Relaxed structures: Hf3Zr2N5

In Hf3Zr2N5, one Zr atom in 6 was replaced by Sc or Nb. All runs used one cell of 30 atoms, in which the atoms and the lattice relaxed.

Hf3Zr2N5 (C2/m), relaxed in PBE:
{"group": "C2/m", "cell": {"a": 5.587, "b": 3.227, "c": 13.349, "beta": 98.06}, "sites": [["Hf", "2a", 0, 0, 0], ["Hf", "4i", 0.2002, 0, 0.6005], ["N", "2d", 0, 0.5, 0.5], ["N", "4i", 0.1014, 0, 0.3043], ["N", "4i", 0.1988, 0.5, 0.0966], ["Zr", "4i", 0.0997, 0.5, 0.7992]]}

Sc substituting for Zr in Hf3Zr2N5 (C2/m), 1 in 6, relaxed in PBE:
30
Lattice="4.8341 -2.7909 -0.0017 4.8349 2.7923 -0.0009 -1.6149 0.9324 13.1893" pbc="T T T"
Hf 3.223 0.007 0.011
Hf 6.452 -0.003 0.007
Hf 4.829 2.789 0.011
N 1.63 0.942 1.293
N 4.815 0.942 1.291
N 8.057 0.91 1.292
Sc 3.222 1.862 2.641
Zr 4.835 -0.928 2.652
Zr 6.445 1.861 2.652
N 3.223 0.027 3.991
N 6.467 -0.011 3.991
N 4.811 2.779 3.991
Hf 1.62 0.937 5.258
Hf 4.824 0.937 5.258
Hf 8.056 0.921 5.256
N 1.61 -0.928 6.583
N 4.832 -0.929 6.582
N 3.222 1.862 6.597
Hf -0.002 0.001 7.913
Hf 3.221 0.002 7.912
Hf 6.445 0.002 7.913
N 3.22 -1.858 9.173
N 1.608 0.931 9.174
N 4.833 0.932 9.175
Zr 1.61 -0.925 10.545
Zr 4.829 -0.931 10.544
Zr 3.222 1.862 10.546
N -0.002 0.003 11.927
N 3.219 0.001 11.926
N 6.442 0.003 11.911

Nb substituting for Zr in Hf3Zr2N5 (C2/m), 1 in 6, relaxed in PBE:
30
Lattice="4.8287 -2.7879 -0.002 4.8293 2.7889 -0.001 -1.6136 0.9316 13.1814" pbc="T T T"
Hf 3.22 0.015 0.017
Hf 6.452 -0.007 0.015
Hf 4.817 2.782 0.017
N 3.218 -1.85 1.289
N 1.602 0.926 1.29
N 4.837 0.925 1.288
Zr 1.609 -0.929 2.645
Zr 4.829 -0.928 2.644
Nb 3.218 1.86 2.655
N 0.011 0.007 3.996
N 3.219 -0.012 3.995
N 6.424 0.009 3.997
Hf 1.623 0.939 5.246
Hf 4.81 0.941 5.244
Hf 8.047 0.914 5.244
N 1.607 -0.928 6.574
N 4.827 -0.928 6.573
N 3.218 1.86 6.573
Hf 3.217 0.009 7.913
Hf 6.442 -0.001 7.904
Hf 4.821 2.787 7.913
N 3.218 -1.854 9.166
N 1.606 0.928 9.167
N 4.826 0.932 9.167
Zr 4.832 -0.924 10.533
Zr 3.21 1.865 10.543
Zr 6.436 1.854 10.533
N -0.004 0.002 11.923
N 3.216 0.003 11.922
N 6.435 0.003 11.925
